Relaxed structures: Ga5AlAsSb5

In Ga5AlAsSb5, every As atom was replaced by N or P. Each began in the structure of Ga5AlAsSb5, and the atoms and the lattice relaxed within its symmetry.

Ga5AlAsSb5 (Cm), relaxed in RPBE (SIESTA):
{"group": "Cm", "cell": {"a": 16.381, "b": 4.406, "c": 10.521, "beta": 105.85}, "sites": [["Al", "2a", 0.2773, 0.5, 0.5556], ["As", "2a", 0.0698, 0.5, 0.7643], ["Ga", "2a", 0.0559, 0, 0.6236], ["Ga", "2a", 0.1111, 0, 0.2251], ["Ga", "2a", 0.2168, 0.5, 0.9363], ["Ga", "2a", 0.3894, 0, 0.2757], ["Ga", "2a", 0.4501, 0, 0.8826], ["Sb", "2a", 0.0143, 0.5, 0.1501], ["Sb", "2a", 0.1796, 0, 0.4917], ["Sb", "2a", 0.2339, 0, 0.0941], ["Sb", "2a", 0.3486, 0.5, 0.8181], ["Sb", "2a", 0.403, 0.5, 0.4329]]}

Ga5AlNSb5 (Cm), unstable to distortion according to a learned potential, relaxed in RPBE (SIESTA):
{"group": "Cm", "cell": {"a": 15.955, "b": 4.296, "c": 10.148, "beta": 105.95}, "sites": [["Al", "2a", 0.2802, 0.5, 0.5616], ["Ga", "2a", 0.057, 0, 0.6588], ["Ga", "2a", 0.1115, 0, 0.2362], ["Ga", "2a", 0.1887, 0.5, 0.9088], ["Ga", "2a", 0.3888, 0, 0.265], ["Ga", "2a", 0.4705, 0, 0.8594], ["N", "2a", 0.0699, 0.5, 0.7669], ["Sb", "2a", 0.0161, 0.5, 0.1398], ["Sb", "2a", 0.1786, 0, 0.51], ["Sb", "2a", 0.2263, 0, 0.082], ["Sb", "2a", 0.3564, 0.5, 0.8274], ["Sb", "2a", 0.4059, 0.5, 0.4344]]}

Ga5AlPSb5 (Cm), relaxed in PBE (VASP):
{"group": "Cm", "cell": {"a": 16.021, "b": 4.305, "c": 10.283, "beta": 105.92}, "sites": [["Al", "2a", 0.2775, 0.5, 0.5562], ["Ga", "2a", 0.0557, 0, 0.6314], ["Ga", "2a", 0.1111, 0, 0.2273], ["Ga", "2a", 0.2123, 0.5, 0.9312], ["Ga", "2a", 0.3897, 0, 0.2729], ["Ga", "2a", 0.4543, 0, 0.8788], ["P", "2a", 0.0699, 0.5, 0.7643], ["Sb", "2a", 0.0149, 0.5, 0.1478], ["Sb", "2a", 0.1776, 0, 0.4949], ["Sb", "2a", 0.2323, 0, 0.0921], ["Sb", "2a", 0.3502, 0.5, 0.8206], ["Sb", "2a", 0.4042, 0.5, 0.4327]]}

Ga5AlPSb5 (Cm), relaxed in RPBE (SIESTA):
{"group": "Cm", "cell": {"a": 16.261, "b": 4.376, "c": 10.447, "beta": 105.86}, "sites": [["Al", "2a", 0.2775, 0.5, 0.5563], ["Ga", "2a", 0.0562, 0, 0.6307], ["Ga", "2a", 0.1109, 0, 0.2271], ["Ga", "2a", 0.2126, 0.5, 0.9313], ["Ga", "2a", 0.3894, 0, 0.2741], ["Ga", "2a", 0.4538, 0, 0.8787], ["P", "2a", 0.07, 0.5, 0.7644], ["Sb", "2a", 0.0146, 0.5, 0.1482], ["Sb", "2a", 0.1789, 0, 0.4948], ["Sb", "2a", 0.2325, 0, 0.0921], ["Sb", "2a", 0.3497, 0.5, 0.8188], ["Sb", "2a", 0.4038, 0.5, 0.4338]]}
